Hf3Zr3GeBi2 (P-6)

Hf3Zr3GeBi2 was modelled from Zr6GeBi2 (P-62m) by rearranging the Ge and Bi atoms into a pattern of space group P-6, then making a 1 + 1 superlattice of Zr and Hf (0001) planes (on the ordered crystal's own axes).

How was it computed?
Structure relaxed by r2SCAN in the program VASP. Also run on that structure: TPSS (VASP). Relaxed separately: PBEsol (GPAW) and the machine-learned potential PET-MAD-S 1.6.

Computing times, on virtual CPUs of a shared Intel Xeon server
Method | k-points | One run
r2SCAN (VASP) | 9×5×5 | not given
r2SCAN (GPAW) | 9×5×5 | 22 min on 8 CPUs
PBEsol (GPAW) | 9×5×5 | 3.9 min on 4 CPUs
TPSS (VASP) | 9×5×5 | not given
PET-MAD-S 1.6 | n/a | under 1 s on 1 CPU
One run is the wall time to compute the 9-atom cell from scratch, at fixed geometry with those k-points, plus any analysis of its bands, orbitals and charges, which differs between methods.

The density of states is a broadened average over interpolated bands, and can be 20% or more from the value at the Fermi level itself.

What does the calculation predict?
Property | Method and value
Formation energy (eV/atom) | r2SCAN gives −0.340, PBEsol gives −0.363, PET-MAD-S 1.6 gives −0.368
Volume per atom (Å³) | r2SCAN gives 22.50, PBEsol gives 21.91, PET-MAD-S 1.6 gives 22.59
Bulk modulus (GPa) | PET-MAD-S 1.6 gives 102
Density of states within 0.4 eV of E_F (states/eV per atom) | r2SCAN gives 0.70, PBEsol gives 0.77, TPSS gives 0.77

It has no band gap in r2SCAN, and the states at the Fermi level are mainly Zr d and Hf d. GAM in the program VASP disagrees on the formation energy, giving −0.182 eV/atom.

What is known of its stability?
At 0 K, PET-MAD-S 1.6 finds no imaginary vibration in a supercell of 18 atoms.

Where are the atoms?
The crystal is hexagonal (P-6). Its primitive cell in fractional coordinates:
a, b, c = 3.768, 7.877, 7.877 Å; α, β, γ = 120°, 90°, 90°
Bi 0 0 0
Bi 0.5 0.3333 0.6667
Hf 0 0.4303 0.0437
Hf 0 0.9563 0.3865
Hf 0 0.6135 0.5697
Zr 0.5 0.7289 0.0092
Zr 0.5 0.9908 0.7197
Zr 0.5 0.2803 0.2711
Ge 0.5 0.6667 0.3333